Relaxed structures: In2AlPAs2

In In2AlPAs2, a fraction x of the As atoms was replaced by Sb. Every composition used one cell of 12 atoms with 4 of these sites, and the atoms and the lattice relaxed.

In4Al2P2SbAs3 (Pm), relaxed in PBEsol (GPAW):
{"group": "Pm", "cell": {"a": 7.279, "b": 4.197, "c": 10.321, "beta": 90.02}, "sites": [["Al", "1a", 0.0104, 0, 0.2504], ["Al", "1b", 0.4906, 0.5, 0.2497], ["As", "1a", 0.329, 0, 0.664], ["As", "1a", 0.6668, 0, 0.3134], ["As", "1b", 0.4952, 0.5, 0.0125], ["In", "1a", 0.3272, 0, 0.9197], ["In", "1a", 0.655, 0, 0.5678], ["In", "1b", 0.175, 0.5, 0.5642], ["In", "1b", 0.8403, 0.5, 0.9443], ["P", "1a", 0.0065, 0, 0.0211], ["P", "1b", 0.1676, 0.5, 0.3169], ["Sb", "1b", 0.8363, 0.5, 0.6758]]}

In2AlPSbAs (Pm), relaxed in PBEsol (GPAW):
{"group": "Pm", "cell": {"a": 7.375, "b": 4.254, "c": 10.421, "beta": 90.05}, "sites": [["Al", "1a", 0.016, 0, 0.2402], ["Al", "1b", 0.4792, 0.5, 0.2481], ["As", "1b", 0.5003, 0.5, 0.0122], ["As", "1b", 0.843, 0.5, 0.6776], ["In", "1a", 0.325, 0, 0.9314], ["In", "1a", 0.6812, 0, 0.5902], ["In", "1b", 0.1532, 0.5, 0.5559], ["In", "1b", 0.843, 0.5, 0.932], ["P", "1a", 0.0011, 0, 0.0141], ["P", "1b", 0.1609, 0.5, 0.3091], ["Sb", "1a", 0.3272, 0, 0.6657], ["Sb", "1a", 0.6699, 0, 0.3234]]}

In4Al2P2Sb3As (Pm), relaxed in PBEsol (GPAW):
{"group": "Pm", "cell": {"a": 7.448, "b": 4.308, "c": 10.524, "beta": 90.19}, "sites": [["Al", "1a", 0.0233, 0, 0.2458], ["Al", "1b", 0.476, 0.5, 0.2551], ["As", "1a", 0.3215, 0, 0.6548], ["In", "1a", 0.3134, 0, 0.9049], ["In", "1a", 0.6566, 0, 0.5882], ["In", "1b", 0.1711, 0.5, 0.5601], ["In", "1b", 0.856, 0.5, 0.9454], ["P", "1a", 0.0116, 0, 0.0202], ["P", "1b", 0.1634, 0.5, 0.3162], ["Sb", "1a", 0.6698, 0, 0.3227], ["Sb", "1b", 0.4942, 0.5, 0.0054], ["Sb", "1b", 0.8429, 0.5, 0.6812]]}

In2AlPSb2 (Pm), relaxed in PBEsol (GPAW):
{"group": "Pm", "cell": {"a": 7.541, "b": 4.353, "c": 10.668, "beta": 90.13}, "sites": [["Al", "1a", 0.0191, 0, 0.2427], ["Al", "1b", 0.477, 0.5, 0.2578], ["In", "1a", 0.3117, 0, 0.9198], ["In", "1a", 0.6703, 0, 0.5856], ["In", "1b", 0.1619, 0.5, 0.5491], ["In", "1b", 0.8558, 0.5, 0.9427], ["P", "1a", 0.0053, 0, 0.0204], ["P", "1b", 0.1612, 0.5, 0.3092], ["Sb", "1a", 0.3231, 0, 0.6582], ["Sb", "1a", 0.67, 0, 0.3237], ["Sb", "1b", 0.4978, 0.5, 0.0108], ["Sb", "1b", 0.8468, 0.5, 0.6801]]}
